Relaxed structures: BaSrTi2O6

One point defect at a time was put into BaSrTi2O6: O vacancy (site 4 of 4); Ti vacancy (site 1 of 2). The perfect cell has 30 atoms. Its lattice was held, and the atoms relaxed.

A neutral O vacancy (site 4 of 4) in BaSrTi2O6 (P4mm), 30-atom cell, spin-polarized, relaxed in PBEsol (Quantum ESPRESSO):
{"group": "Cmmm", "cell": {"a": 5.556, "b": 16.669, "c": 7.944}, "sites": [["Ba", "2b", 0, 0.5, 0], ["Ba", "4i", 0, 0.1697, 0], ["O", "2a", 0, 0, 0], ["O", "4i", 0, 0.3382, 0], ["O", "4j", 0, 0.3291, 0.5], ["O", "8m", 0.25, 0.25, 0.2526], ["O", "16r", 0.2453, 0.0815, 0.2704], ["Sr", "2c", 0, 0.5, 0.5], ["Sr", "4j", 0, 0.1711, 0.5], ["Ti", "4k", 0, 0, 0.2429], ["Ti", "8n", 0, 0.3334, 0.257]]}
